Relaxed structures: Nb6CdIn

In Nb6CdIn, every Cd atom was replaced by Al, Sn or Tl. Each began in the structure of Nb6CdIn, and the atoms and the lattice relaxed within its symmetry.

Nb6TlIn (Pm-3), held on the lattice of Nb6CdIn, relaxed in PBEsol (GPAW):
{"group": "Pm-3", "cell": {"a": 5.24}, "sites": [["In", "1b", 0.5, 0.5, 0.5], ["Nb", "6g", 0, 0.2509, 0.5], ["Tl", "1a", 0, 0, 0]]}
